LuGa2AlO6 (Cm)

This crystal was modelled from InGa2AlO6 (Cm; itself made from Ga2O3 by substitution) by replacing In by Lu.

How was it computed?
Structure relaxed by PBEsol in the program VASP. Also run on that structure: the hybrid HSE06@PBE (GPAW) and rSCAN (GPAW). Relaxed separately: the machine-learned potential SevenNet-l3i5.

Computing times, on virtual CPUs of a shared server
Method | k-points | One run
PBEsol (VASP) | 8×5×8 | not given
rSCAN (GPAW) | 8×5×8 | 16 min on 8 CPUs
HSE06@PBE (GPAW) | 5×3×5 | 11 min on 6 CPUs
SevenNet-l3i5 | n/a | under 1 s on 1 CPU
One run is the wall time to compute the 10-atom cell from scratch, at fixed geometry with those k-points, plus any analysis of its bands, orbitals and charges, which differs between methods.

PBEsol (VASP): With the Lu_3 pseudopotential, Lu's bonds to O and F come out up to about 1% shorter than in all-electron runs with the same functional, and volumes up to 4% smaller. A review of the runs doubts the band gap from rSCAN (GPAW) and HSE06@PBE (GPAW), as the pseudopotential, basis or grid may have caused an error.

Where are the atoms?
The crystal is monoclinic (Cm). Its primitive cell in POSCAR format:
LuGa2AlO6
1.0
0 3.1381 0
-1.3671 0 5.7569
6.2818 1.5691 0.0534
O Al Ga Lu
6 1 2 1
Direct
0.5129 0.2555 0.9742
0.4805 0.7538 0.0389
0.8337 0.5499 0.3326
0.1753 0.411 0.6494
0.1602 0.917 0.6797
0.8442 0.1146 0.3117
0.0882 0.2084 0.8235
0.3496 0.3086 0.3009
0.9017 0.8002 0.1967
0.6538 0.6811 0.6924

Lu has 6 O at 2.11 to 2.22 Å; Al has 4 O at 1.76 to 1.82 Å.

What does the calculation predict?
Property | Method and value
Band gap (eV) | PBEsol gives 2.83, HSE06@PBE gives 4.71, rSCAN gives 3.24
Formation energy (eV/atom) | PBEsol gives −2.660, SevenNet-l3i5 gives −2.557
Volume per atom (Å³) | PBEsol gives 11.37, SevenNet-l3i5 gives 11.78
Bulk modulus (GPa) | SevenNet-l3i5 gives 141
Harmonic-mean electron mass (m_e) | PBEsol gives 0.315

In PBEsol the gap is indirect; the valence edge is mainly O p; the conduction edge is mainly Ga s and O s.

What is known of its stability?
At 0 K, SevenNet-l3i5 finds no imaginary vibration in a supercell of 20 atoms.